Li3BiTe4 (I4/mmm)

This crystal was derived from In3BiTe4 (I4/mmm) by replacing In by Li.

Structure relaxed by r2SCAN in the program VASP. Also run on that structure: the hybrid HSE06 (VASP). Relaxed separately: PBEsol (VASP) and the machine-learned potential PET-MAD-S 1.6.

Computing times, on virtual CPUs of a shared AMD EPYC server
Method | k-points | One run
r2SCAN (VASP) | 8×8×8 | 4.3 min on 8 CPUs
PBEsol (VASP) | 8×8×8 | 3.3 min on 2 CPUs
HSE06 (VASP) | 6×6×6 | 18 min on 16 CPUs
PET-MAD-S 1.6 | n/a | under 1 s on 1 CPU
One run is the wall time to compute the 8-atom cell from scratch, at fixed geometry with those k-points, plus any analysis of its bands, orbitals and charges, which differs between methods. HSE06 (VASP) takes its exact exchange from every second k-point along each axis.

A machine-learned potential finds that this structure, once disturbed, distorts and gains at least 85 meV per atom. In a related crystal, the density of states at E_F still moved on a denser k-mesh. HSE06 tends to make a metal's bands too wide and its moments too large, so a GGA is often nearer to measurement. The density of states is a broadened average over interpolated bands, and can be 20% or more from the value at the Fermi level itself.

The crystal is tetragonal (I4/mmm). Its primitive cell in extended XYZ format, in Å:
8
Lattice="-3.0292 3.0292 5.9478 3.0292 -3.0292 5.9478 3.0292 3.0292 -5.9478" pbc="T T T"
Li 0 0 5.948
Li 0 3.029 2.974
Li 3.029 0 2.974
Te 0 3.029 0
Te 3.029 0 0
Te 0 0 3.064
Te 0 0 8.831
Bi 0 0 0

Formation energy (eV/atom): r2SCAN gives −0.556, PBEsol gives −0.462, PET-MAD-S 1.6 gives −0.564
Volume per atom (Å³): r2SCAN gives 27.29, PBEsol gives 26.18, PET-MAD-S 1.6 gives 27.76
Density of states at E_F (states/eV per atom): r2SCAN gives 0.90, HSE06 gives 0.68, PBEsol gives 0.84

It has no band gap in r2SCAN, and the states at the Fermi level are mainly Te p. It has none in HSE06 either.

At 0 K, PET-MAD-S 1.6 finds it unstable, with imaginary vibration at the zone centre (down to 34i cm⁻¹).